Trigonal PdPt2Pb2 from first principles

This crystal was derived from PdPt2Sb2 (R-3m) by replacing Sb by Pb.

Method
The geometry is from r2SCAN (our DFT code, 500 eV cutoff) under symmetry constraints. Values from the hybrid HSE06 (our DFT code), PBEsol (our DFT code) and the machine-learned potential PET-OMat-S follow a separate relaxation.

Computing times, on virtual CPUs of a shared AMD EPYC server
Method | k-points | One run
r2SCAN (our DFT code) | 10×10×10 | 67 s on 1 CPU
PBEsol (our DFT code) | 10×10×10 | 46 s on 1 CPU
TPSS (VASP) | 10×10×10 | not given
MS1 (VASP) | 10×10×10 | not given
HSE06 (our DFT code) | 8×8×8 | 30 s on 8 CPUs
PET-OMat-S | n/a | under 1 s on 1 CPU
One run is the wall time to compute the 5-atom cell from scratch, at fixed geometry with those k-points, plus any analysis of its bands, orbitals and charges, which differs between methods.

HSE06 tends to make a metal's bands too wide and its moments too large, so a GGA is often nearer to measurement. The density of states is a broadened average over interpolated bands, and can be 20% or more from the value at the Fermi level itself.

Properties
Formation energy (eV/atom): r2SCAN gives −0.203, HSE06 gives −0.280, PBEsol gives −0.113, PET-OMat-S gives −0.144
Volume per atom (Å³): r2SCAN gives 21.15, HSE06 gives 21.09, PBEsol gives 20.65, PET-OMat-S gives 21.74
Bulk modulus (GPa): HSE06 gives 108, PBEsol gives 120, PET-OMat-S gives 99
Density of states at E_F (states/eV per atom): r2SCAN gives 0.53, HSE06 gives 0.34, PBEsol gives 0.60
Shear modulus (GPa): HSE06 gives 14, PET-OMat-S gives 17
Debye temperature from elasticity (K): HSE06 gives 121, PET-OMat-S gives 135

It has no band gap in r2SCAN, and the states at the Fermi level are mainly Pt d and Pb p. It has none in HSE06 either.

Stability
At 0 K, r2SCAN finds no imaginary vibration at the zone centre.

Structure
The crystal is trigonal (R-3m). Its primitive cell in POSCAR format:
PdPt2Pb2
1.0
-3.6506 -2.1077 0
3.6506 -2.1077 0
1.2169 2.1077 6.8725
Pd Pb Pt
1 2 2
Direct
0 0 0
0.8141 0.407 0.2211
0.1859 0.593 0.7789
0.2758 0.1379 0.4137
0.7242 0.8621 0.5863